Relaxed structures: Ta2O5

In Ta2O5 at 1.5 GPa, every Ta atom was replaced by V or Nb. Each began in the structure of Ta2O5, and the atoms and the lattice relaxed at 1.5 GPa within its symmetry.

V2O5 (I4/mmm), at 1.5 GPa, relaxed in PBE (VASP):
{"group": "I4/mmm", "cell": {"a": 4.971, "c": 8.745}, "sites": [["O", "2a", 0, 0, 0], ["O", "8f", 0.25, 0.25, 0.25], ["V", "4e", 0, 0, 0.2004]]}

Nb2O5 (I4/mmm), at 1.5 GPa, relaxed in PBE (VASP):
{"group": "I4/mmm", "cell": {"a": 5.257, "c": 9.577}, "sites": [["Nb", "4e", 0, 0, 0.1971], ["O", "2a", 0, 0, 0], ["O", "8f", 0.25, 0.25, 0.25]]}
